Relaxed structures: PtGeO

Superlattices of PtGeO and PtSnO were built with (001) interfaces. Each has n planes of Ge and then n of Sn, and n was varied. Each stands free: its atoms and lattice relaxed, so the two kinds of layer share one in-plane lattice. The two pure crystals are given unstrained, in the same structure.

PtGeO (Pca21), relaxed in HSE06 (VASP):
{"group": "Pca2_1", "cell": {"a": 5.49, "b": 5.534, "c": 5.451}, "sites": [["Ge", "4a", 0.0921, 0.1517, 0.41], ["O", "4a", 0.0983, 0.6433, 0.0901], ["Pt", "4a", 0.0038, 0.7375, 0.4976]]}

Pt2SnGeO2 (Pc), 1 + 1 superlattice, relaxed in PBEsol (VASP):
{"group": "Pc", "cell": {"a": 5.66, "b": 5.63, "c": 5.607, "beta": 91.35}, "sites": [["Ge", "2a", 0.9072, 0.1553, 0.5925], ["O", "2a", 0.0787, 0.3609, 0.4036], ["O", "2a", 0.6143, 0.3651, 0.1103], ["Pt", "2a", 0.5129, 0.2796, 0.486], ["Pt", "2a", 0.9813, 0.2615, 0.0073], ["Sn", "2a", 0.4011, 0.1497, 0.9004]]}

Pt2SnGeO2 (Pc), 1 + 1 superlattice, relaxed in r2SCAN (VASP):
{"group": "Pc", "cell": {"a": 5.707, "b": 5.66, "c": 5.649, "beta": 91.01}, "sites": [["Ge", "2a", 0.9087, 0.156, 0.5909], ["O", "2a", 0.0742, 0.3597, 0.404], ["O", "2a", 0.6123, 0.3641, 0.1089], ["Pt", "2a", 0.5157, 0.2763, 0.4897], ["Pt", "2a", 0.9816, 0.2585, 0.0034], ["Sn", "2a", 0.4029, 0.151, 0.9031]]}

Pt2SnGeO2 (Pc), 2 + 2 superlattice, relaxed in HSE06 (VASP):
{"group": "Pc", "cell": {"a": 11.273, "b": 5.655, "c": 5.622, "beta": 90.0}, "sites": [["Ge", "2a", 0.7086, 0.154, 0.587], ["Ge", "2a", 0.9494, 0.1525, 0.9022], ["O", "2a", 0.0312, 0.3576, 0.0925], ["O", "2a", 0.3046, 0.3653, 0.3994], ["O", "2a", 0.561, 0.3664, 0.1101], ["O", "2a", 0.7925, 0.3576, 0.3999], ["Pt", "2a", 0.2482, 0.2803, 0.0211], ["Pt", "2a", 0.5098, 0.2762, 0.4913], ["Pt", "2a", 0.7486, 0.2579, 0.9972], ["Pt", "2a", 0.9864, 0.262, 0.4899], ["Sn", "2a", 0.198, 0.1527, 0.5992], ["Sn", "2a", 0.4571, 0.1529, 0.9101]]}

Pt2SnGeO2 (Pc), 2 + 2 superlattice, relaxed in PBEsol (VASP):
{"group": "Pc", "cell": {"a": 11.271, "b": 5.632, "c": 5.604, "beta": 90.04}, "sites": [["Ge", "2a", 0.7074, 0.1535, 0.9112], ["Ge", "2a", 0.948, 0.1518, 0.6017], ["O", "2a", 0.0333, 0.3588, 0.4068], ["O", "2a", 0.3074, 0.3656, 0.1001], ["O", "2a", 0.5632, 0.3673, 0.3878], ["O", "2a", 0.7938, 0.3594, 0.1043], ["Pt", "2a", 0.2468, 0.282, 0.4752], ["Pt", "2a", 0.5094, 0.2773, 0.0096], ["Pt", "2a", 0.7487, 0.2595, 0.5013], ["Pt", "2a", 0.9859, 0.2639, 0.0138], ["Sn", "2a", 0.1963, 0.1534, 0.8984], ["Sn", "2a", 0.4552, 0.1536, 0.5897]]}

Pt2SnGeO2 (Pc), 2 + 2 superlattice, relaxed in r2SCAN (VASP):
{"group": "Pc", "cell": {"a": 11.354, "b": 5.664, "c": 5.649, "beta": 90.01}, "sites": [["Ge", "2a", 0.7081, 0.1544, 0.5873], ["Ge", "2a", 0.9485, 0.1527, 0.9013], ["O", "2a", 0.0309, 0.3578, 0.093], ["O", "2a", 0.3055, 0.3649, 0.3991], ["O", "2a", 0.562, 0.3664, 0.1112], ["O", "2a", 0.7927, 0.3579, 0.3987], ["Pt", "2a", 0.2482, 0.2787, 0.0199], ["Pt", "2a", 0.5104, 0.2745, 0.4931], ["Pt", "2a", 0.749, 0.2562, 0.9956], ["Pt", "2a", 0.9862, 0.2606, 0.4912], ["Sn", "2a", 0.1973, 0.1542, 0.5986], ["Sn", "2a", 0.4567, 0.1543, 0.9112]]}

PtSnO (Pca21), relaxed in PBEsol (VASP):
{"group": "Pca2_1", "cell": {"a": 5.741, "b": 5.775, "c": 5.744}, "sites": [["O", "4a", 0.1081, 0.6283, 0.1019], ["Pt", "4a", 0.0165, 0.7223, 0.4921], ["Sn", "4a", 0.0958, 0.1534, 0.4037]]}

PtSnO (Pca21), relaxed in r2SCAN (VASP):
{"group": "Pca2_1", "cell": {"a": 5.793, "b": 5.805, "c": 5.796}, "sites": [["O", "4a", 0.1073, 0.6294, 0.0986], ["Pt", "4a", 0.0123, 0.7256, 0.4936], ["Sn", "4a", 0.0938, 0.1547, 0.4055]]}
